Relaxed structures: NaIBr2

In NaIBr2, a fraction x of the Na atoms was replaced by Li. Every composition used one cell of 12 atoms with 3 of these sites, and the atoms and the lattice relaxed.

NaIBr2 (C2/m), relaxed in PBEsol (our DFT code):
{"group": "C2/m", "cell": {"a": 7.947, "b": 4.589, "c": 8.562, "beta": 108.04}, "sites": [["Br", "4i", 0.1108, 0.5, 0.8325], ["I", "2d", 0, 0.5, 0.5], ["Na", "2a", 0, 0, 0]]}

NaIBr2 (C2/m), relaxed in BLYP (VASP):
{"group": "C2/m", "cell": {"a": 8.332, "b": 4.813, "c": 8.841, "beta": 108.37}, "sites": [["Br", "4i", 0.1108, 0.5, 0.833], ["I", "2d", 0, 0.5, 0.5], ["Na", "2a", 0, 0, 0]]}

NaIBr2 (C2/m), relaxed in AM05 (SIESTA):
{"group": "C2/m", "cell": {"a": 8.204, "b": 4.737, "c": 8.595, "beta": 108.6}, "sites": [["Br", "4i", 0.1121, 0.5, 0.8367], ["I", "2d", 0, 0.5, 0.5], ["Na", "2a", 0, 0, 0]]}

Na2LiI3Br6 (C2/m), relaxed in BLYP (VASP):
{"group": "C2/m", "cell": {"a": 8.121, "b": 14.019, "c": 8.746, "beta": 107.33}, "sites": [["Br", "4i", 0.134, 0.5, 0.8337], ["Br", "8j", 0.1036, 0.1577, 0.8346], ["I", "2d", 0, 0.5, 0.5], ["I", "4h", 0, 0.1601, 0.5], ["Li", "2a", 0, 0, 0], ["Na", "4g", 0, 0.3341, 0]]}

Na2LiI3Br6 (C2/m), relaxed in HSE06 (VASP):
{"group": "C2/m", "cell": {"a": 7.748, "b": 13.663, "c": 8.667, "beta": 109.71}, "sites": [["Br", "4i", 0.1256, 0.5, 0.8306], ["Br", "8j", 0.0885, 0.1576, 0.8291], ["I", "2d", 0, 0.5, 0.5], ["I", "4h", 0, 0.1596, 0.5], ["Li", "2a", 0, 0, 0], ["Na", "4g", 0, 0.3344, 0]]}

Na2LiI3Br6 (C2/m), relaxed in AM05 (SIESTA):
{"group": "C2/m", "cell": {"a": 7.906, "b": 13.782, "c": 8.577, "beta": 108.19}, "sites": [["Br", "4i", 0.1332, 0.5, 0.8361], ["Br", "8j", 0.0988, 0.1569, 0.8364], ["I", "2d", 0, 0.5, 0.5], ["I", "4h", 0, 0.1585, 0.5], ["Li", "2a", 0, 0, 0], ["Na", "4g", 0, 0.3342, 0]]}

NaLi2I3Br6 (C2/m), relaxed in HSE06 (VASP):
{"group": "C2/m", "cell": {"a": 7.51, "b": 13.266, "c": 8.623, "beta": 109.61}, "sites": [["Br", "4i", 0.0746, 0, 0.829], ["Br", "8j", 0.1141, 0.3242, 0.8317], ["I", "2c", 0, 0, 0.5], ["I", "4h", 0, 0.3275, 0.5], ["Li", "4g", 0, 0.1671, 0], ["Na", "2b", 0, 0.5, 0]]}

NaLi2I3Br6 (C2/m), relaxed in AM05 (SIESTA):
{"group": "C2/m", "cell": {"a": 7.656, "b": 13.332, "c": 8.552, "beta": 107.69}, "sites": [["Br", "4i", 0.0859, 0, 0.836], ["Br", "8j", 0.1227, 0.3235, 0.8366], ["I", "2c", 0, 0, 0.5], ["I", "4h", 0, 0.3264, 0.5], ["Li", "4g", 0, 0.1677, 0], ["Na", "2b", 0, 0.5, 0]]}

LiIBr2 (C2/m), relaxed in PBEsol (our DFT code):
{"group": "C2/m", "cell": {"a": 7.196, "b": 4.183, "c": 8.466, "beta": 107.89}, "sites": [["Br", "4i", 0.1069, 0.5, 0.836], ["I", "2d", 0, 0.5, 0.5], ["Li", "2a", 0, 0, 0]]}

LiIBr2 (C2/m), relaxed in BLYP (VASP):
{"group": "C2/m", "cell": {"a": 7.651, "b": 4.463, "c": 8.697, "beta": 107.67}, "sites": [["Br", "4i", 0.1128, 0.5, 0.8374], ["I", "2d", 0, 0.5, 0.5], ["Li", "2a", 0, 0, 0]]}

LiIBr2 (C2/m), relaxed in AM05 (SIESTA):
{"group": "C2/m", "cell": {"a": 7.413, "b": 4.321, "c": 8.545, "beta": 108.04}, "sites": [["Br", "4i", 0.1083, 0.5, 0.8375], ["I", "2d", 0, 0.5, 0.5], ["Li", "2a", 0, 0, 0]]}
